Relaxed structures: Fe2S3N

The S and N atoms of Fe2S3N were arranged in different patterns on the sites that they share. All patterns used one cell of 12 atoms with 8 of these sites, and the atoms and the lattice relaxed.

Fe2S3N (Pm), spin-polarized, relaxed in r2SCAN:
{"group": "Pm", "cell": {"a": 4.261, "b": 3.254, "c": 5.239, "beta": 90.53}, "sites": [["Fe", "1a", 0.0243, 0, 0.0091], ["Fe", "1b", 0.4939, 0.5, 0.4897], ["N", "1b", 0.3299, 0.5, 0.1046], ["S", "1a", 0.1957, 0, 0.6152], ["S", "1a", 0.8011, 0, 0.3799], ["S", "1b", 0.655, 0.5, 0.9015]]}

Fe2S3N (Pm), spin-polarized, relaxed in r2SCAN+rVV10:
{"group": "Pm", "cell": {"a": 4.251, "b": 3.239, "c": 5.224, "beta": 90.6}, "sites": [["Fe", "1a", 0.0244, 0, 0.0091], ["Fe", "1b", 0.4937, 0.5, 0.4894], ["N", "1b", 0.3297, 0.5, 0.1055], ["S", "1a", 0.1955, 0, 0.6158], ["S", "1a", 0.801, 0, 0.3793], ["S", "1b", 0.6557, 0.5, 0.901]]}

Fe2S3N (Cc), spin-polarized, relaxed in PBEsol:
{"group": "Cc", "cell": {"a": 6.225, "b": 10.34, "c": 5.25, "beta": 125.95}, "sites": [["Fe", "4a", 0.0893, 0.3636, 0.9756], ["Fe", "4a", 0.1302, 0.1246, 0.4727], ["N", "4a", 0.1864, 0.1824, 0.144], ["S", "4a", 0.0208, 0.4443, 0.2974], ["S", "4a", 0.0262, 0.0805, 0.8134], ["S", "4a", 0.2218, 0.312, 0.6841]]}

Fe2S3N (Cc), spin-polarized, relaxed in r2SCAN+rVV10:
{"group": "Cc", "cell": {"a": 6.297, "b": 10.448, "c": 5.299, "beta": 126.03}, "sites": [["Fe", "4a", 0.0889, 0.3641, 0.9745], ["Fe", "4a", 0.1296, 0.1247, 0.4735], ["N", "4a", 0.1875, 0.1808, 0.1448], ["S", "4a", 0.0205, 0.4419, 0.2965], ["S", "4a", 0.0292, 0.0817, 0.82], ["S", "4a", 0.2191, 0.3132, 0.6779]]}

Fe2S3N (C2/m), C2/m order with 50% unlike pairs, relaxed in PBEsol:
{"group": "C2/m", "cell": {"a": 8.493, "b": 6.272, "c": 6.634, "beta": 128.73}, "sites": [["Fe", "2c", 0, 0, 0.5], ["Fe", "2d", 0, 0.5, 0.5], ["Fe", "4g", 0, 0.2085, 0], ["N", "4i", 0.0995, 0, 0.8756], ["S", "4i", 0.1154, 0.5, 0.9032], ["S", "8j", 0.2142, 0.2539, 0.6252]]}

Fe2S3N (C2/m), C2/m order with 50% unlike pairs, relaxed in r2SCAN+rVV10:
{"group": "C2/m", "cell": {"a": 8.551, "b": 6.34, "c": 6.72, "beta": 128.9}, "sites": [["Fe", "2c", 0, 0, 0.5], ["Fe", "2d", 0, 0.5, 0.5], ["Fe", "4g", 0, 0.2071, 0], ["N", "4i", 0.1046, 0, 0.8822], ["S", "4i", 0.1213, 0.5, 0.9066], ["S", "8j", 0.2143, 0.2547, 0.6216]]}

Fe2S3N (C2/m), C2/m order with 0% unlike pairs, spin-polarized, unstable to distortion according to a learned potential, relaxed in r2SCAN:
{"group": "C2/m", "cell": {"a": 8.973, "b": 6.632, "c": 6.884, "beta": 130.23}, "sites": [["Fe", "4f", 0.25, 0.25, 0.5], ["Fe", "4i", 0.2446, 0.5, 0.9783], ["N", "4i", 0.0028, 0.5, 0.5893], ["S", "4i", 0.0368, 0, 0.3705], ["S", "8j", 0.1568, 0.258, 0.117]]}

Fe2S3N (C2/m), C2/m order with 0% unlike pairs, spin-polarized, unstable to distortion according to a learned potential, relaxed in PBEsol:
{"group": "C2/m", "cell": {"a": 8.808, "b": 6.455, "c": 6.791, "beta": 130.22}, "sites": [["Fe", "4f", 0.25, 0.25, 0.5], ["Fe", "4i", 0.2427, 0.5, 0.9773], ["N", "4i", 0.0028, 0.5, 0.4116], ["S", "4i", 0.034, 0, 0.3659], ["S", "8j", 0.1602, 0.2583, 0.1217]]}

Fe2S3N (C2/m), C2/m order with 0% unlike pairs, spin-polarized, unstable to distortion according to a learned potential, relaxed in r2SCAN+rVV10:
{"group": "C2/m", "cell": {"a": 8.93, "b": 6.594, "c": 6.866, "beta": 130.25}, "sites": [["Fe", "4f", 0.25, 0.25, 0.5], ["Fe", "4i", 0.2438, 0.5, 0.9778], ["N", "4i", 0.0015, 0.5, 0.5889], ["S", "4i", 0.0359, 0, 0.3698], ["S", "8j", 0.157, 0.258, 0.1175]]}
